Relaxed structures: RhSe2

The crystal structure of RhSe2 was changed from pyrite to trigonal prismatic (2H) or octahedral (1T). The composition was held, and the atoms and the lattice relaxed within each structure's symmetry.

RhSe2 (Pa-3), relaxed in PBE+D3(BJ) (GPAW):
{"group": "Pa-3", "cell": {"a": 6.025}, "sites": [["Rh", "4a", 0, 0, 0], ["Se", "8c", 0.1232, 0.6232, 0.8768]]}

RhSe2 (P63/mmc), unstable to distortion according to a learned potential, relaxed in PBE+D3(BJ) (GPAW):
{"group": "P6_3/mmc", "cell": {"a": 3.462, "c": 11.297}, "sites": [["Rh", "2c", "1/3", "2/3", 0.25], ["Se", "4f", "1/3", "2/3", 0.6154]]}

RhSe2 (P-3m1), relaxed in PBE+D3(BJ) (GPAW):
{"group": "P-3m1", "cell": {"a": 3.634, "c": 4.95}, "sites": [["Rh", "1a", 0, 0, 0], ["Se", "2d", "1/3", "2/3", 0.2691]]}
